Orthorhombic Mn3FePd12 from first principles

Mn3FePd12 was built from MnPd3 (I4/mmm) by replacing 25% of the Mn by Fe in an ordered pattern.

r2SCAN: meta-GGA DFT (VASP), gave the structure
PBEsol: plane-wave DFT (VASP), relaxed for itself
MACE-MPA-0: machine-learned potential, relaxed for itself

Computing times, on virtual CPUs of a shared AMD EPYC server
Method | k-points | One run
r2SCAN (VASP) | 6×6×6 | 8.4 min on 16 CPUs
PBEsol (VASP) | 6×6×6 | 4.7 min on 16 CPUs
MACE-MPA-0 | n/a | under 1 s on 1 CPU
One run is the wall time to compute the 16-atom cell from scratch, at fixed geometry with those k-points, plus any analysis of its bands, orbitals and charges, which differs between methods.

The formation energy's elemental references include antiferromagnetic fcc Mn. Bulk Mn3FePd12 was computed with parallel spins. At its relaxed geometry under PBEsol, one antiparallel start ends about 40 meV per magnetic atom higher, and no other order was tried.

The crystal is orthorhombic (Amm2). Its primitive cell in extended XYZ format, in Å:
16
Lattice="-3.9018 3.9018 0 -3.9027 -3.9027 0 -1.9514 -1.9514 7.7781" pbc="T T T"
Fe -3.903 -3.903 1.944
Mn -3.902 0 1.923
Mn -5.854 -1.952 5.854
Mn -1.951 -1.951 5.84
Pd -3.902 1.965 0.021
Pd -3.903 -1.966 0.021
Pd -1.937 0 0.021
Pd -5.868 -0.001 0.021
Pd -7.804 -1.943 3.868
Pd -3.904 -1.961 3.868
Pd -5.863 -0.002 3.868
Pd -5.844 -3.902 3.868
Pd -3.903 -3.903 5.835
Pd -3.902 0 5.823
Pd -5.854 -1.952 1.944
Pd -1.951 -1.951 1.948

Method | Formation energy (eV/atom) | Spin moment per atom (μB) | Volume per atom (Å³) | Bulk modulus (GPa)
r2SCAN | −0.314 | 1.20 | 14.81 | n/a
PBEsol | −0.149 | 1.10 | 14.24 | n/a
MACE-MPA-0 | −0.205 | n/a | 15.22 | 147

It has no band gap in r2SCAN, and the states at the Fermi level are mainly Pd d.

At 0 K, MACE-MPA-0 finds no imaginary vibration in a supercell of 64 atoms. Its r2SCAN energy of mixing from MnPd3 and FePd3 in the I4/mmm structure is +3 meV/atom.